Cubic TiMoCoAl from first principles

TiMoCoAl was built from TiMoCuAl (F-43m; itself made from Ti2MoAl by substitution) by replacing Cu by Co.

The geometry is from PBEsol (VASP, 500 eV cutoff) under symmetry constraints. Single-point runs followed with r2SCAN (VASP) and LDA (GPAW). Values from the machine-learned potential MACE-MPA-0 follow a separate relaxation.

Computing times, on virtual CPUs of a shared server
Method | k-points | One run
PBEsol (VASP) | 10×10×10 | not given
LDA (GPAW) | 10×10×10 | 1.9 min on 2 CPUs
r2SCAN (VASP) | 10×10×10 | not given
MACE-MPA-0 | n/a | under 1 s on 1 CPU
One run is the wall time to compute the 4-atom cell from scratch, at fixed geometry with those k-points, plus any analysis of its bands, orbitals and charges, which differs between methods.

The density of states is a broadened average over interpolated bands, and can be 20% or more from the value at the Fermi level itself. The Fermi velocity is from interpolated bands, which at times puts it 10 to 20% too low. Bulk TiMoCoAl was computed with parallel spins. At its relaxed geometry under PBEsol, one antiparallel start ends about 25 meV per magnetic atom higher, and no other order was tried.

The crystal is cubic (F-43m). Its primitive cell in POSCAR format:
TiMoCoAl
1.0
0 3.0349 3.0349
3.0349 0 3.0349
3.0349 3.0349 0
Al Ti Co Mo
1 1 1 1
Direct
0.5 0.5 0.5
0.75 0.75 0.75
0.25 0.25 0.25
0 0 0

Property | Method and value
Formation energy (eV/atom) | PBEsol gives −0.026, MACE-MPA-0 gives −0.072
Spin moment per atom (μB) | PBEsol gives 0.65, r2SCAN gives 0.97, LDA gives 0.54
Volume per atom (Å³) | PBEsol gives 13.98, MACE-MPA-0 gives 13.99
Density of states at E_F (states/eV per atom) | PBEsol gives 1.19, r2SCAN gives 0.52, LDA gives 1.39
Mean Fermi velocity (10⁵ m/s) | PBEsol gives 2.4, r2SCAN gives 3.7, LDA gives 2.2

It has no band gap in PBEsol, and the states at the Fermi level are mainly Co d, Ti d and Mo d.

At 0 K, MACE-MPA-0 finds it unstable against strain.